Relaxed structures: SnS2

Sheets with different numbers of (0001) layers were taken from layered SnS2, stacked as in the bulk. Each sheet stands free in vacuum, and its atoms and in-plane lattice relaxed.

SnS2 (P63mc), relaxed in PBEsol+D3(BJ) (GPAW):
{"group": "P6_3mc", "cell": {"a": 3.62, "c": 11.159}, "sites": [["S", "2a", 0, 0, 0.4928], ["S", "2b", "1/3", "2/3", 0.2571], ["Sn", "2b", "1/3", "2/3", 0.6252]]}

A sheet of SnS2 (P63mc), 1 layer, relaxed in PBEsol+D3(BJ) (GPAW):
3
Lattice="3.6131 0 0 -1.8065 3.129 0 0 0 15.9576" pbc="T T F"
S 0 0 6.498
Sn 1.807 1.043 7.979
S 0 2.086 9.46

A sheet of SnS2 (P63mc), 2 layers, relaxed in PBEsol+D3(BJ) (GPAW):
6
Lattice="3.6155 0 0 -1.8078 3.1311 0 0 0 21.7777" pbc="T T F"
S 0 0 6.601
Sn 1.808 1.044 8.081
S 0 2.087 9.559
S 0 0 12.219
Sn 0 2.087 13.699
S 1.808 1.044 15.177

A sheet of SnS2 (P63mc), 3 layers, relaxed in PBEsol+D3(BJ) (GPAW):
9
Lattice="3.6167 0 0 -1.8084 3.1322 0 0 0 27.5978" pbc="T T F"
S 0 0 6.711
Sn 1.808 1.044 8.19
S 0 2.088 9.668
S 0 0 12.323
Sn 0 2.088 13.802
S 1.808 1.044 15.277
S 0 0 17.929
Sn 1.808 1.044 19.408
S 0 2.088 20.886
